Relaxed structures: MgCdSTe

Biaxial strain was applied to MgCdSTe in the (001) plane. Positive strain is tensile. Indices refer to the conventional cell of the ordered crystal (Pmm2). On the tetragonal axes of the simpler crystal in which Mg and Cd aren't told apart, (001) is of the type {001}. The atoms and the rest of the lattice relaxed, so that the only stress is the imposed one.

MgCdSTe (Pmm2), -1.5% biaxial strain in the (001) plane, relaxed in r2SCAN (VASP):
{"group": "Pmm2", "cell": {"a": 4.283, "b": 4.31, "c": 6.19}, "sites": [["Cd", "1a", 0, 0, 0.0298], ["Mg", "1d", 0.5, 0.5, 0.4651], ["S", "1b", 0, 0.5, 0.263], ["Te", "1c", 0.5, 0, 0.7422]]}

MgCdSTe (Pmm2), -1.5% biaxial strain in the (001) plane, relaxed in PBEsol (Quantum ESPRESSO):
{"group": "Pmm2", "cell": {"a": 4.272, "b": 4.282, "c": 6.145}, "sites": [["Cd", "1a", 0, 0, 0.9699], ["Mg", "1d", 0.5, 0.5, 0.5362], ["S", "1c", 0.5, 0, 0.7387], ["Te", "1b", 0, 0.5, 0.2553]]}

MgCdSTe (Pmm2), -3% biaxial strain in the (001) plane, relaxed in r2SCAN (VASP):
{"group": "Pmm2", "cell": {"a": 4.218, "b": 4.244, "c": 6.317}, "sites": [["Cd", "1a", 0, 0, 0.0289], ["Mg", "1d", 0.5, 0.5, 0.4663], ["S", "1b", 0, 0.5, 0.2624], ["Te", "1c", 0.5, 0, 0.7424]]}

MgCdSTe (Pmm2), -3% biaxial strain in the (001) plane, relaxed in PBEsol (Quantum ESPRESSO):
{"group": "Pmm2", "cell": {"a": 4.207, "b": 4.217, "c": 6.275}, "sites": [["Cd", "1a", 0, 0, 0.9708], ["Mg", "1d", 0.5, 0.5, 0.5348], ["S", "1c", 0.5, 0, 0.7393], ["Te", "1b", 0, 0.5, 0.2551]]}

MgCdSTe (Pmm2), -4.5% biaxial strain in the (001) plane, relaxed in r2SCAN (VASP):
{"group": "Pmm2", "cell": {"a": 4.153, "b": 4.178, "c": 6.439}, "sites": [["Cd", "1a", 0, 0, 0.0282], ["Mg", "1d", 0.5, 0.5, 0.4674], ["S", "1b", 0, 0.5, 0.2619], ["Te", "1c", 0.5, 0, 0.7425]]}

MgCdSTe (Pmm2), -4.5% biaxial strain in the (001) plane, relaxed in PBEsol (Quantum ESPRESSO):
{"group": "Pmm2", "cell": {"a": 4.142, "b": 4.152, "c": 6.4}, "sites": [["Cd", "1a", 0, 0, 0.9715], ["Mg", "1d", 0.5, 0.5, 0.5335], ["S", "1c", 0.5, 0, 0.7399], ["Te", "1b", 0, 0.5, 0.255]]}

MgCdSTe (Pmm2), -4.5% biaxial strain in the (001) plane, other dimensions held, relaxed in r2SCAN (VASP):
{"group": "Pmm2", "cell": {"a": 4.153, "b": 4.178, "c": 6.057}, "sites": [["Cd", "1a", 0, 0, 0.0313], ["Mg", "1d", 0.5, 0.5, 0.4643], ["S", "1b", 0, 0.5, 0.2638], ["Te", "1c", 0.5, 0, 0.7406]]}

MgCdSTe (Pmm2), -4.5% biaxial strain in the (001) plane, other dimensions held, relaxed in PBEsol (Quantum ESPRESSO):
{"group": "Pmm2", "cell": {"a": 4.142, "b": 4.152, "c": 6.01}, "sites": [["Cd", "1a", 0, 0, 0.9683], ["Mg", "1d", 0.5, 0.5, 0.5372], ["S", "1c", 0.5, 0, 0.7372], ["Te", "1b", 0, 0.5, 0.2572]]}
